Fe4Ni3 (I4/mmm)

This crystal was built from Ru4Pt3 (I4/mmm) by replacing Pt by Ni, then replacing Ru by Fe.

Method
VASP relaxed the cell in r2SCAN, with PBE PAW potentials (Fe, Ni), a 450 eV cutoff, Gaussian smearing of 0.1 eV. A copy was also relaxed with PBEsol (VASP) and the machine-learned potential MACE-MPA-0.

Computing times, on virtual CPUs of a shared Intel Xeon server
Method | k-points | One run
r2SCAN (VASP) | 13×13×13 | not given
PBEsol (VASP) | 13×13×13 | not given
MACE-MPA-0 | n/a | under 1 s on 1 CPU
PBEsol+DMFT (w2dynamics) | 14×14×14 | 20 min on 16 CPUs
One run is the wall time to compute the 7-atom cell from scratch, at fixed geometry with those k-points, plus any analysis of its bands, orbitals and charges, which differs between methods. DMFT's k-points and times are for primitive cells, which can have fewer atoms, and one run covers its bands and all the iterations of its loop.

r2SCAN tends to overstate a metal's moments. The density of states is a broadened average over interpolated bands, and can be 20% or more from the value at the Fermi level itself. The spins were started parallel, and another order may lie lower.

Structure
data_Fe4Ni3
_symmetry_space_group_name_H-M 'I4/mmm'
_symmetry_Int_Tables_number 139
_cell_length_a 2.485
_cell_length_b 2.485
_cell_length_c 25.527
_cell_angle_alpha 90
_cell_angle_beta 90
_cell_angle_gamma 90
loop_
_atom_site_label
_atom_site_fract_x
_atom_site_fract_y
_atom_site_fract_z
Fe1 0 0 0.1462
Fe2 0 0 0.4301
Ni1 0 0 0
Ni2 0 0 0.2839

Stability
At 0 K, MACE-MPA-0 finds no imaginary vibration at the zone centre.

Properties
Property | Method and value
Formation energy (eV/atom) | r2SCAN gives −0.040, PBEsol gives −0.003, MACE-MPA-0 gives −0.010
Spin moment per atom (μB) | r2SCAN gives 1.85, PBEsol gives 1.61
Volume per atom (Å³) | r2SCAN gives 11.26, PBEsol gives 10.78, MACE-MPA-0 gives 11.57
Bulk modulus (GPa) | MACE-MPA-0 gives 172
Density of states at E_F (states/eV per atom) | r2SCAN gives 0.76, PBEsol gives 0.90

It has no band gap in r2SCAN, and the states at the Fermi level are mainly Fe d and Ni d. Dynamical mean-field theory (PBEsol+DMFT in w2dynamics; U = 6.6 eV and J = 0.82 eV on Fe d; U = 8.5 eV and J = 0.93 eV on Ni d) describes the paramagnet at 600 K. Such results depend on U and J. The paramagnet is a bad metal, in which d electrons of Fe scatter too strongly to form quasiparticles, so it has no mass enhancement. It has unscreened d moments of up to 2.0 μB.